Relaxed structures: Ca4Zn2Al

Superlattices of Ca4Zn2Al and La4Zn2Al were built with (0001) interfaces. Each has n planes of Ca and then n of La, and n was varied. Indices refer to the conventional cell of the ordered crystal (R-3m). Each stands free: its atoms and lattice relaxed, so the two kinds of layer share one in-plane lattice. The two pure crystals are given unstrained, in the same structure.

Ca4Zn2Al (R-3m), relaxed in PBEsol:
{"group": "R-3m", "cell": {"a": 5.108, "c": 25.045}, "sites": [["Al", "3a", 0, 0, 0], ["Ca", "6c", 0, 0, 0.1267], ["Ca", "6c", 0, 0, 0.3789], ["Zn", "6c", 0, 0, 0.2558]]}

Ca4Zn2Al (R-3m), relaxed in HSE06:
{"group": "R-3m", "cell": {"a": 5.223, "c": 25.823}, "sites": [["Al", "3a", 0, 0, 0], ["Ca", "6c", 0, 0, 0.1259], ["Ca", "6c", 0, 0, 0.377], ["Zn", "6c", 0, 0, 0.2545]]}

Ca4Zn2Al (R-3m), relaxed in HISS:
{"group": "R-3m", "cell": {"a": 5.23, "c": 25.892}, "sites": [["Al", "3a", 0, 0, 0], ["Ca", "6c", 0, 0, 0.1258], ["Ca", "6c", 0, 0, 0.3768], ["Zn", "6c", 0, 0, 0.2547]]}

Ca2La2Zn2Al (R-3m), 2 + 2 superlattice, relaxed in PBEsol:
{"group": "R-3m", "cell": {"a": 5.122, "c": 25.045}, "sites": [["Al", "3a", 0, 0, 0], ["Ca", "6c", 0, 0, 0.3775], ["La", "6c", 0, 0, 0.1283], ["Zn", "6c", 0, 0, 0.254]]}

Ca2La2Zn2Al (R-3m), 2 + 2 superlattice, relaxed in HSE06:
{"group": "R-3m", "cell": {"a": 5.248, "c": 25.994}, "sites": [["Al", "3a", 0, 0, 0], ["Ca", "6c", 0, 0, 0.3745], ["La", "6c", 0, 0, 0.1242], ["Zn", "6c", 0, 0, 0.2514]]}

Ca2La2Zn2Al (R-3m), 2 + 2 superlattice, relaxed in HISS:
{"group": "R-3m", "cell": {"a": 5.244, "c": 26.184}, "sites": [["Al", "3a", 0, 0, 0], ["Ca", "6c", 0, 0, 0.3741], ["La", "6c", 0, 0, 0.1238], ["Zn", "6c", 0, 0, 0.2519]]}

Ca2La2Zn2Al (R3m), 4 + 4 superlattice, relaxed in PBEsol:
{"group": "R3m", "cell": {"a": 5.149, "c": 49.869}, "sites": [["Al", "3a", 0, 0, 0.0004], ["Al", "3a", 0, 0, 0.4994], ["Ca", "3a", 0, 0, 0.0633], ["Ca", "3a", 0, 0, 0.3103], ["Ca", "3a", 0, 0, 0.4355], ["Ca", "3a", 0, 0, 0.6892], ["La", "3a", 0, 0, 0.1919], ["La", "3a", 0, 0, 0.565], ["La", "3a", 0, 0, 0.8085], ["La", "3a", 0, 0, 0.9356], ["Zn", "3a", 0, 0, 0.1295], ["Zn", "3a", 0, 0, 0.3721], ["Zn", "3a", 0, 0, 0.6274], ["Zn", "3a", 0, 0, 0.8719]]}

Ca2La2Zn2Al (R3m), 4 + 4 superlattice, relaxed in HSE06:
{"group": "R3m", "cell": {"a": 5.273, "c": 51.266}, "sites": [["Al", "3a", 0, 0, 0.5007], ["Al", "3a", 0, 0, 0.9991], ["Ca", "3a", 0, 0, 0.3119], ["Ca", "3a", 0, 0, 0.5641], ["Ca", "3a", 0, 0, 0.6891], ["Ca", "3a", 0, 0, 0.9369], ["La", "3a", 0, 0, 0.0629], ["La", "3a", 0, 0, 0.1902], ["La", "3a", 0, 0, 0.4366], ["La", "3a", 0, 0, 0.8093], ["Zn", "3a", 0, 0, 0.1266], ["Zn", "3a", 0, 0, 0.3741], ["Zn", "3a", 0, 0, 0.6275], ["Zn", "3a", 0, 0, 0.871]]}

Ca2La2Zn2Al (R3m), 4 + 4 superlattice, relaxed in HISS:
{"group": "R3m", "cell": {"a": 5.281, "c": 51.422}, "sites": [["Al", "3a", 0, 0, 0.0009], ["Al", "3a", 0, 0, 0.4992], ["Ca", "3a", 0, 0, 0.0631], ["Ca", "3a", 0, 0, 0.311], ["Ca", "3a", 0, 0, 0.4359], ["Ca", "3a", 0, 0, 0.688], ["La", "3a", 0, 0, 0.1906], ["La", "3a", 0, 0, 0.5633], ["La", "3a", 0, 0, 0.8099], ["La", "3a", 0, 0, 0.9372], ["Zn", "3a", 0, 0, 0.1291], ["Zn", "3a", 0, 0, 0.3724], ["Zn", "3a", 0, 0, 0.626], ["Zn", "3a", 0, 0, 0.8733]]}

La4Zn2Al (R-3m), relaxed in PBEsol:
{"group": "R-3m", "cell": {"a": 5.163, "c": 24.907}, "sites": [["Al", "3a", 0, 0, 0], ["La", "6c", 0, 0, 0.1312], ["La", "6c", 0, 0, 0.3836], ["Zn", "6c", 0, 0, 0.2574]]}

La4Zn2Al (R-3m), relaxed in HSE06:
{"group": "R-3m", "cell": {"a": 5.287, "c": 25.597}, "sites": [["Al", "3a", 0, 0, 0], ["La", "6c", 0, 0, 0.1291], ["La", "6c", 0, 0, 0.3814], ["Zn", "6c", 0, 0, 0.2555]]}

La4Zn2Al (R-3m), relaxed in HISS:
{"group": "R-3m", "cell": {"a": 5.295, "c": 25.676}, "sites": [["Al", "3a", 0, 0, 0], ["La", "6c", 0, 0, 0.129], ["La", "6c", 0, 0, 0.3814], ["Zn", "6c", 0, 0, 0.2557]]}
